Relaxed structures: HfNbN2

Hydrostatic pressure was applied to HfNbN2. The atoms and the lattice relaxed at each pressure.

HfNbN2 (P-6m2), at 5 GPa, relaxed in PBEsol (VASP):
{"group": "P-6m2", "cell": {"a": 3.005, "c": 5.466}, "sites": [["Hf", "1d", "1/3", "2/3", 0.5], ["N", "2i", "2/3", "1/3", 0.2436], ["Nb", "1a", 0, 0, 0]]}

HfNbN2 (P-6m2), at 10 GPa, relaxed in PBEsol (VASP):
{"group": "P-6m2", "cell": {"a": 2.99, "c": 5.44}, "sites": [["Hf", "1d", "1/3", "2/3", 0.5], ["N", "2i", "2/3", "1/3", 0.2437], ["Nb", "1a", 0, 0, 0]]}

HfNbN2 (P-6m2), at 15 GPa, relaxed in PBEsol (VASP):
{"group": "P-6m2", "cell": {"a": 2.976, "c": 5.416}, "sites": [["Hf", "1d", "1/3", "2/3", 0.5], ["N", "2i", "2/3", "1/3", 0.2437], ["Nb", "1a", 0, 0, 0]]}
